Relaxed structures: MnCoPdNi

One point defect at a time was put into MnCoPdNi: Mn vacancy; Mn-on-Co antisite. The perfect cell has 32 atoms. Its lattice was held, and the atoms relaxed.

MnCoPdNi (P42/mmc), spin-polarized, relaxed in PBEsol:
{"group": "P4_2/mmc", "cell": {"a": 3.611, "c": 7.345}, "sites": [["Co", "2f", 0.5, 0.5, 0.25], ["Mn", "2e", 0, 0, 0.25], ["Ni", "2d", 0, 0.5, 0.5], ["Pd", "2c", 0, 0.5, 0]]}

A neutral Mn vacancy in MnCoPdNi (P42/mmc), 32-atom cell, spin-polarized, relaxed in PBEsol:
{"group": "I-4m2", "cell": {"a": 7.223, "c": 14.69}, "sites": [["Co", "8g", 0.2453, 0.2453, 0], ["Co", "8h", 0.2494, 0.2506, 0.25], ["Mn", "2b", 0, 0, 0.5], ["Mn", "2c", 0, 0.5, 0.25], ["Mn", "2d", 0, 0.5, 0.75], ["Mn", "4e", 0, 0, 0.2501], ["Mn", "4f", 0, 0.5, 0.0001], ["Ni", "8i", 0, 0.2516, 0.8746], ["Ni", "8i", 0, 0.2524, 0.3761], ["Pd", "8i", 0, 0.2422, 0.122], ["Pd", "8i", 0, 0.2488, 0.6243]]}

A neutral Mn-on-Co antisite in MnCoPdNi (P42/mmc), 32-atom cell, spin-polarized, relaxed in PBEsol:
{"group": "I-4m2", "cell": {"a": 7.223, "c": 14.69}, "sites": [["Co", "2a", 0, 0, 0], ["Co", "2b", 0, 0, 0.5], ["Co", "2d", 0, 0.5, 0.75], ["Co", "4e", 0, 0, 0.2514], ["Co", "4f", 0, 0.5, 0.0033], ["Mn", "2c", 0, 0.5, 0.25], ["Mn", "8g", 0.2488, 0.2488, 0], ["Mn", "8h", 0.2398, 0.2602, 0.75], ["Ni", "8i", 0, 0.2481, 0.3745], ["Ni", "8i", 0, 0.2503, 0.8766], ["Pd", "8i", 0, 0.2472, 0.1265], ["Pd", "8i", 0, 0.251, 0.6229]]}
